Relaxed structures: CrNi4

Superlattices of CrNi4 and FeNi4 were built with (001) interfaces. Each has n planes of Cr and then n of Fe, and n was varied. Each stands free: its atoms and lattice relaxed, so the two kinds of layer share one in-plane lattice. The two pure crystals are given unstrained, in the same structure.

CrNi4 (I4/m), relaxed in r2SCAN (VASP):
{"group": "I4/m", "cell": {"a": 5.521, "c": 3.44}, "sites": [["Cr", "2a", 0, 0, 0], ["Ni", "8h", 0.1009, 0.7028, 0.5]]}

CrFeNi8 (P4/m), 1 + 1 superlattice, spin-polarized, relaxed in PBEsol (VASP) (doubtful):
{"group": "P4/m", "cell": {"a": 5.511, "c": 3.453}, "sites": [["Cr", "1d", 0.5, 0.5, 0.5], ["Fe", "1a", 0, 0, 0], ["Ni", "4j", 0.2015, 0.4008, 0], ["Ni", "4k", 0.1021, 0.7005, 0.5]]}

CrFeNi8 (P4/n), 2 + 2 superlattice, spin-polarized, relaxed in PBEsol (VASP) (doubtful):
{"group": "P4/n", "origin": 2, "cell": {"a": 5.502, "c": 6.92}, "sites": [["Cr", "2c", 0.25, 0.25, 0.6251], ["Fe", "2c", 0.25, 0.25, 0.1241], ["Ni", "8g", 0.0488, 0.8498, 0.1261], ["Ni", "8g", 0.0493, 0.851, 0.6243]]}

FeNi4 (I4/m), spin-polarized, relaxed in r2SCAN (VASP):
{"group": "I4/m", "cell": {"a": 5.538, "c": 3.513}, "sites": [["Fe", "2a", 0, 0, 0], ["Ni", "8h", 0.101, 0.6986, 0.5]]}
